Crystal record: Mg4GeSiO8 (P3m1)

The starting structure is that of Mg2SiO4 (P-3m1), with 1/2 of the Si replaced by Ge in one ordered arrangement.

Structure relaxed by PBEsol in the program VASP. Also run on that structure: the hybrid HSE06@PBE (GPAW) and r2SCAN+rVV10 (VASP). Relaxed separately: the machine-learned potential SevenNet-0.

Computing times, on virtual CPUs of a shared server
Method | k-points | One run
PBEsol (VASP) | 5×5×6 | not given
r2SCAN+rVV10 (VASP) | 5×5×6 | not given
HSE06@PBE (GPAW) | 3×3×3 | 4 min on 4 CPUs
SevenNet-0 | n/a | under 1 s on 1 CPU
One run is the wall time to compute the 14-atom cell from scratch, at fixed geometry with those k-points, plus any analysis of its bands, orbitals and charges, which differs between methods.

The crystal is trigonal (P3m1). Its primitive cell in fractional coordinates:
a, b, c = 5.968, 5.968, 4.871 Å; α, β, γ = 90°, 90°, 120°
O 0.3333 0.6667 0.2639
O 0.8197 0.1803 0.2339
O 0.6667 0.3333 0.7074
O 0.8197 0.6395 0.2339
O 0.3605 0.1803 0.2339
O 0.1884 0.8116 0.7791
O 0.1884 0.3767 0.7791
O 0.6233 0.8116 0.7791
Mg 0.4983 0.9965 0.4973
Mg 0.0035 0.5017 0.4973
Mg 0 0 0.007
Mg 0.4983 0.5017 0.4973
Si 0.3333 0.6667 0.9284
Ge 0.6667 0.3333 0.0624

Mg has 6 O at 2.02 to 2.24 Å; Si has 4 O at 1.63 to 1.67 Å; Ge has 4 O at 1.73 to 1.79 Å.

Property | Method and value
Band gap (eV) | PBEsol gives 3.91, HSE06@PBE gives 5.82, r2SCAN+rVV10 gives 4.65
Formation energy (eV/atom) | PBEsol gives −2.627, SevenNet-0 gives −2.551
Volume per atom (Å³) | PBEsol gives 10.73, SevenNet-0 gives 11.09
Bulk modulus (GPa) | SevenNet-0 gives 106
Harmonic-mean electron mass (m_e) | PBEsol gives 0.409
Harmonic-mean hole mass (m_e) | PBEsol gives 3.53

In PBEsol the gap is direct; the valence edge is mainly O p.

At 0 K, SevenNet-0 finds no imaginary vibration in a supercell of 28 atoms.